Computed properties of HfTi3Ir4 (Imm2)

This crystal was built from TiIr (Cmmm) by replacing 25% of the Ti by Hf in an ordered pattern.

Structure relaxed by r2SCAN in a DFT program. Relaxed separately: PBEsol and the machine-learned potential PET-OMat-S.

Computing times, on virtual CPUs of a shared AMD EPYC server
Method | k-points | One run
r2SCAN | 8×8×8 | 2.2 min on 1 CPU
PBEsol | 8×8×8 | 65 s on 1 CPU
PET-OMat-S | n/a | under 1 s on 1 CPU
One run is the wall time to compute the 8-atom cell from scratch, at fixed geometry with those k-points, plus any analysis of its bands, orbitals and charges, which differs between methods.

The density of states is a broadened average over interpolated bands, and can be 20% or more from the value at the Fermi level itself.

Property | r2SCAN | PBEsol | PET-OMat-S
Formation energy (eV/atom) | −0.941 | −0.840 | −0.860
Volume per atom (Å³) | 15.50 | 15.21 | 15.73
Bulk modulus (GPa) | n/a | 236 | 206
Density of states within 0.4 eV of E_F (states/eV per atom) | 0.64 | 0.75 | n/a
Shear modulus (GPa) | n/a | 75 | 60
Debye temperature from elasticity (K) | n/a | 303 | 274

It has no band gap in r2SCAN, and the states at the Fermi level are mainly Ti d and Ir d.

At 0 K, r2SCAN finds no imaginary vibration at the zone centre. Its r2SCAN energy of mixing from TiIr and HfIr in the Cmmm structure is +26 meV/atom.

The crystal is orthorhombic (Imm2). Its primitive cell in POSCAR format:
HfTi3Ir4
1.0
4.5988 0.0102 -2.96
-4.5988 -0.0102 -2.96
-0.6457 4.5533 -2.96
Hf Ti Ir
1 3 4
Direct
0 0.2268 0.7732
0.5 0.7339 0.7661
0 0.7602 0.2398
0.5 0.2726 0.2274
0.5253 0.2505 0.722
0.0275 0.7527 0.722
0.9725 0.2505 0.2748
0.4747 0.7527 0.2748